Relaxed structures: Sc4Pt2NiZn

In Sc4Pt2NiZn, one Sc atom in 16 (14-fold site) was replaced by Zr or Ta. All runs used one cell of 32 atoms, in which the atoms and the lattice relaxed.

Sc4Pt2NiZn (R-3m), relaxed in r2SCAN:
{"group": "R-3m", "cell": {"a": 4.613, "c": 22.588}, "sites": [["Ni", "3a", 0, 0, 0], ["Pt", "6c", 0, 0, 0.2491], ["Sc", "6c", 0, 0, 0.1216], ["Sc", "6c", 0, 0, 0.372], ["Zn", "3b", 0, 0, 0.5]]}

Sc4Pt2NiZn (R-3m), relaxed in PBEsol:
{"group": "R-3m", "cell": {"a": 4.578, "c": 22.413}, "sites": [["Ni", "3a", 0, 0, 0], ["Pt", "6c", 0, 0, 0.2488], ["Sc", "6c", 0, 0, 0.1215], ["Sc", "6c", 0, 0, 0.3719], ["Zn", "3b", 0, 0, 0.5]]}

Sc4Pt2NiZn (R-3m), relaxed in r2SCAN+SOC:
{"group": "R-3m", "cell": {"a": 4.609, "c": 22.569}, "sites": [["Ni", "3a", 0, 0, 0], ["Pt", "6c", 0, 0, 0.2492], ["Sc", "6c", 0, 0, 0.1217], ["Sc", "6c", 0, 0, 0.3721], ["Zn", "3b", 0, 0, 0.5]]}

Sc4Pt2NiZn (R-3m), relaxed in HSE06:
{"group": "R-3m", "cell": {"a": 4.624, "c": 22.63}, "sites": [["Ni", "3a", 0, 0, 0], ["Pt", "6c", 0, 0, 0.2491], ["Sc", "6c", 0, 0, 0.1213], ["Sc", "6c", 0, 0, 0.3719], ["Zn", "3b", 0, 0, 0.5]]}

Sc4Pt2NiZn (R-3m), relaxed in HISS:
{"group": "R-3m", "cell": {"a": 4.618, "c": 22.593}, "sites": [["Ni", "3a", 0, 0, 0], ["Pt", "6c", 0, 0, 0.2491], ["Sc", "6c", 0, 0, 0.1214], ["Sc", "6c", 0, 0, 0.372], ["Zn", "3b", 0, 0, 0.5]]}

Zr substituting for Sc (14-fold site) in Sc4Pt2NiZn (R-3m), 1 in 16, relaxed in r2SCAN:
{"group": "R3m", "cell": {"a": 9.239, "c": 22.628}, "sites": [["Ni", "3a", 0, 0, 0.0007], ["Ni", "9b", 0.0126, 0.5063, 0.0011], ["Pt", "3a", 0, 0, 0.25], ["Pt", "3a", 0, 0, 0.7508], ["Pt", "9b", 0.0033, 0.5016, 0.2483], ["Pt", "9b", 0.1676, 0.3352, 0.084], ["Sc", "3a", 0, 0, 0.121], ["Sc", "3a", 0, 0, 0.6283], ["Sc", "3a", 0, 0, 0.8784], ["Sc", "9b", 0.0007, 0.5004, 0.3716], ["Sc", "9b", 0.0009, 0.5004, 0.8785], ["Sc", "9b", 0.004, 0.502, 0.6272], ["Sc", "9b", 0.1675, 0.3351, 0.4556], ["Zn", "3a", 0, 0, 0.5015], ["Zn", "9b", 0.1672, 0.3344, 0.8327], ["Zr", "3a", 0, 0, 0.3723]]}

Zr substituting for Sc (14-fold site) in Sc4Pt2NiZn (R-3m), 1 in 16, relaxed in PBEsol:
{"group": "R3m", "cell": {"a": 9.168, "c": 22.453}, "sites": [["Ni", "3a", 0, 0, 0.4999], ["Ni", "9b", 0.0111, 0.5055, 0.5012], ["Pt", "3a", 0, 0, 0.2508], ["Pt", "3a", 0, 0, 0.7493], ["Pt", "9b", 0.0029, 0.5014, 0.7482], ["Pt", "9b", 0.1679, 0.3359, 0.5845], ["Sc", "3a", 0, 0, 0.1283], ["Sc", "3a", 0, 0, 0.3783], ["Sc", "3a", 0, 0, 0.6207], ["Sc", "9b", 0.0005, 0.5003, 0.8716], ["Sc", "9b", 0.0006, 0.5003, 0.3786], ["Sc", "9b", 0.004, 0.502, 0.1273], ["Sc", "9b", 0.1676, 0.3352, 0.9556], ["Zn", "3a", 0, 0, 0.0011], ["Zn", "9b", 0.1675, 0.3349, 0.3329], ["Zr", "3a", 0, 0, 0.872]]}

Zr substituting for Sc (14-fold site) in Sc4Pt2NiZn (R-3m), 1 in 16, relaxed in r2SCAN+SOC:
{"group": "R3m", "cell": {"a": 9.231, "c": 22.612}, "sites": [["Ni", "3a", 0, 0, 0.4982], ["Ni", "9b", 0.1735, 0.347, 0.8324], ["Pt", "3a", 0, 0, 0.2494], ["Pt", "3a", 0, 0, 0.749], ["Pt", "9b", 0.0013, 0.5007, 0.7498], ["Pt", "9b", 0.1685, 0.337, 0.5852], ["Sc", "3a", 0, 0, 0.3787], ["Sc", "3a", 0, 0, 0.6215], ["Sc", "3a", 0, 0, 0.8716], ["Sc", "9b", 0.0015, 0.5007, 0.3777], ["Sc", "9b", 0.1671, 0.3342, 0.4617], ["Sc", "9b", 0.1673, 0.3345, 0.955], ["Sc", "9b", 0.1687, 0.3375, 0.2063], ["Zn", "3a", 0, 0, 0.9979], ["Zn", "9b", 0.0003, 0.5002, 0.0007], ["Zr", "3a", 0, 0, 0.1273]]}

Zr substituting for Sc (14-fold site) in Sc4Pt2NiZn (R-3m), 1 in 16, relaxed in HSE06:
{"group": "R3m", "cell": {"a": 9.261, "c": 22.663}, "sites": [["Ni", "3a", 0, 0, 0.0007], ["Ni", "9b", 0.0166, 0.5083, 0.0018], ["Pt", "3a", 0, 0, 0.2505], ["Pt", "3a", 0, 0, 0.7504], ["Pt", "9b", 0.0032, 0.5016, 0.248], ["Pt", "9b", 0.1677, 0.3354, 0.0837], ["Sc", "3a", 0, 0, 0.1205], ["Sc", "3a", 0, 0, 0.6282], ["Sc", "3a", 0, 0, 0.8786], ["Sc", "9b", 0.001, 0.5005, 0.8788], ["Sc", "9b", 0.0011, 0.5005, 0.3713], ["Sc", "9b", 0.0035, 0.5018, 0.6274], ["Sc", "9b", 0.1674, 0.3347, 0.4552], ["Zn", "3a", 0, 0, 0.5018], ["Zn", "9b", 0.1671, 0.3343, 0.8327], ["Zr", "3a", 0, 0, 0.3724]]}

Zr substituting for Sc (14-fold site) in Sc4Pt2NiZn (R-3m), 1 in 16, relaxed in HISS:
{"group": "R3m", "cell": {"a": 9.251, "c": 22.628}, "sites": [["Ni", "3a", 0, 0, 0.5005], ["Ni", "9b", 0.0182, 0.5091, 0.5022], ["Pt", "3a", 0, 0, 0.2502], ["Pt", "3a", 0, 0, 0.7505], ["Pt", "9b", 0.0029, 0.5014, 0.7478], ["Pt", "9b", 0.1676, 0.3353, 0.5836], ["Sc", "3a", 0, 0, 0.1281], ["Sc", "3a", 0, 0, 0.3784], ["Sc", "3a", 0, 0, 0.6204], ["Sc", "9b", 0.001, 0.5005, 0.3789], ["Sc", "9b", 0.0011, 0.5006, 0.8713], ["Sc", "9b", 0.0033, 0.5017, 0.1273], ["Sc", "9b", 0.1673, 0.3346, 0.9553], ["Zn", "3a", 0, 0, 0.002], ["Zn", "9b", 0.1672, 0.3345, 0.3326], ["Zr", "3a", 0, 0, 0.8726]]}

Ta substituting for Sc (14-fold site) in Sc4Pt2NiZn (R-3m), 1 in 16, relaxed in r2SCAN:
{"group": "R3m", "cell": {"a": 9.233, "c": 22.561}, "sites": [["Ni", "3a", 0, 0, 0.0028], ["Ni", "9b", 0.039, 0.5195, 0.0037], ["Pt", "3a", 0, 0, 0.2541], ["Pt", "3a", 0, 0, 0.7499], ["Pt", "9b", 0.007, 0.5035, 0.2467], ["Pt", "9b", 0.1705, 0.3409, 0.0835], ["Sc", "3a", 0, 0, 0.1205], ["Sc", "3a", 0, 0, 0.6272], ["Sc", "3a", 0, 0, 0.8792], ["Sc", "9b", 0.0018, 0.5009, 0.3707], ["Sc", "9b", 0.0029, 0.5015, 0.8785], ["Sc", "9b", 0.0042, 0.5021, 0.6271], ["Sc", "9b", 0.1676, 0.3351, 0.4553], ["Ta", "3a", 0, 0, 0.3736], ["Zn", "3a", 0, 0, 0.4997], ["Zn", "9b", 0.0002, 0.5001, 0.4987]]}

Ta substituting for Sc (14-fold site) in Sc4Pt2NiZn (R-3m), 1 in 16, relaxed in PBEsol:
{"group": "R3m", "cell": {"a": 9.161, "c": 22.401}, "sites": [["Ni", "3a", 0, 0, 0.0037], ["Ni", "9b", 0.0364, 0.5182, 0.003], ["Pt", "3a", 0, 0, 0.254], ["Pt", "3a", 0, 0, 0.7506], ["Pt", "9b", 0.0075, 0.5038, 0.2465], ["Pt", "9b", 0.1706, 0.3413, 0.0836], ["Sc", "3a", 0, 0, 0.1208], ["Sc", "3a", 0, 0, 0.6277], ["Sc", "3a", 0, 0, 0.8796], ["Sc", "9b", 0.0014, 0.5007, 0.3707], ["Sc", "9b", 0.0031, 0.5016, 0.8784], ["Sc", "9b", 0.0047, 0.5023, 0.6271], ["Sc", "9b", 0.1675, 0.3351, 0.4553], ["Ta", "3a", 0, 0, 0.3737], ["Zn", "3a", 0, 0, 0.5002], ["Zn", "9b", 0.0008, 0.5004, 0.4987]]}

Ta substituting for Sc (14-fold site) in Sc4Pt2NiZn (R-3m), 1 in 16, relaxed in r2SCAN+SOC:
{"group": "R3m", "cell": {"a": 9.224, "c": 22.552}, "sites": [["Ni", "3a", 0, 0, 0.5042], ["Ni", "9b", 0.0393, 0.5197, 0.5036], ["Pt", "3a", 0, 0, 0.2502], ["Pt", "3a", 0, 0, 0.7547], ["Pt", "9b", 0.0069, 0.5035, 0.7465], ["Pt", "9b", 0.1705, 0.341, 0.5831], ["Sc", "3a", 0, 0, 0.1273], ["Sc", "3a", 0, 0, 0.3793], ["Sc", "3a", 0, 0, 0.621], ["Sc", "9b", 0.0018, 0.5009, 0.8707], ["Sc", "9b", 0.0032, 0.5016, 0.3785], ["Sc", "9b", 0.0044, 0.5022, 0.127], ["Sc", "9b", 0.1674, 0.3349, 0.9553], ["Ta", "3a", 0, 0, 0.8739], ["Zn", "3a", 0, 0, 0.0002], ["Zn", "9b", 0.0011, 0.5005, 0.9986]]}

Ta substituting for Sc (14-fold site) in Sc4Pt2NiZn (R-3m), 1 in 16, relaxed in HSE06:
{"group": "R3m", "cell": {"a": 9.258, "c": 22.593}, "sites": [["Ni", "3a", 0, 0, 0.002], ["Ni", "9b", 0.0425, 0.5213, 0.0041], ["Pt", "3a", 0, 0, 0.2546], ["Pt", "3a", 0, 0, 0.7497], ["Pt", "9b", 0.006, 0.503, 0.2463], ["Pt", "9b", 0.1704, 0.3407, 0.0835], ["Sc", "3a", 0, 0, 0.1197], ["Sc", "3a", 0, 0, 0.6271], ["Sc", "3a", 0, 0, 0.8793], ["Sc", "9b", 0.0026, 0.5013, 0.3704], ["Sc", "9b", 0.0029, 0.5015, 0.879], ["Sc", "9b", 0.0033, 0.5017, 0.6275], ["Sc", "9b", 0.1673, 0.3347, 0.455], ["Ta", "3a", 0, 0, 0.3736], ["Zn", "3a", 0, 0, 0.5002], ["Zn", "9b", 0.0002, 0.5001, 0.4987]]}

Ta substituting for Sc (14-fold site) in Sc4Pt2NiZn (R-3m), 1 in 16, relaxed in HISS:
{"group": "R3m", "cell": {"a": 9.245, "c": 22.56}, "sites": [["Ni", "3a", 0, 0, 0.5022], ["Ni", "9b", 0.0437, 0.5218, 0.5047], ["Pt", "3a", 0, 0, 0.2495], ["Pt", "3a", 0, 0, 0.7547], ["Pt", "9b", 0.0049, 0.5024, 0.746], ["Pt", "9b", 0.1704, 0.3408, 0.5834], ["Sc", "3a", 0, 0, 0.1269], ["Sc", "3a", 0, 0, 0.379], ["Sc", "3a", 0, 0, 0.6199], ["Sc", "9b", 0.0027, 0.5013, 0.8705], ["Sc", "9b", 0.0029, 0.5014, 0.1274], ["Sc", "9b", 0.003, 0.5015, 0.379], ["Sc", "9b", 0.1672, 0.3345, 0.9549], ["Ta", "3a", 0, 0, 0.8737], ["Zn", "3a", 0, 0, 0.0002], ["Zn", "9b", 0.0005, 0.5002, 0.9987]]}
